Crystal record: Hg4Nb2O9 (P63/mcm)

This crystal was derived from Zn4Nb2O9 (P-3c1) by replacing Zn by Hg.

Method
PBE: plane-wave DFT (VASP), gave the structure
PBE0@PBE: hybrid DFT (GPAW), at the PBE geometry
MACE-MPA-0: machine-learned potential, relaxed for itself

Computing times, on virtual CPUs of a shared server
Method | k-points | One run
PBE (VASP) | 5×5×2 | not given
PBE0@PBE (GPAW) | 3×3×1 | 7.6 min on 16 CPUs
MACE-MPA-0 | n/a | 1.4 s on 1 CPU
One run is the wall time to compute the 30-atom cell from scratch, at fixed geometry with those k-points, plus any analysis of its bands, orbitals and charges, which differs between methods.

A machine-learned potential finds that this structure, once disturbed, distorts and gains at least 15 meV per atom. Spin-orbit coupling is left out of the properties listed below, though the crystal holds Hg.

Structure
Hexagonal, P63/mcm (No. 193), with a = 5.795 Å, c = 14.943 Å
O 6g (0, 0.2506, 1/4), 12k (0, 0.7027, 0.0879)
Hg 4d (1/3, 2/3, 0), 4c (1/3, 2/3, 1/4)
Nb 4e (0, 0, 0.1374)

Nb has 6 O at 1.88 to 2.22 Å.

Stability
At 0 K, MACE-MPA-0 finds a vibration that is very soft or unstable.

Properties
Property | Method and value
Band gap (eV) | PBE gives 0.30, PBE0@PBE gives 2.36
Formation energy (eV/atom) | PBE gives −1.330, MACE-MPA-0 gives −1.425
Volume per atom (Å³) | PBE gives 14.48, MACE-MPA-0 gives 14.64
Harmonic-mean electron mass (m_e) | PBE gives 0.127
Harmonic-mean hole mass (m_e) | PBE gives 0.32

In PBE the gap is direct; the valence edge is mainly O p.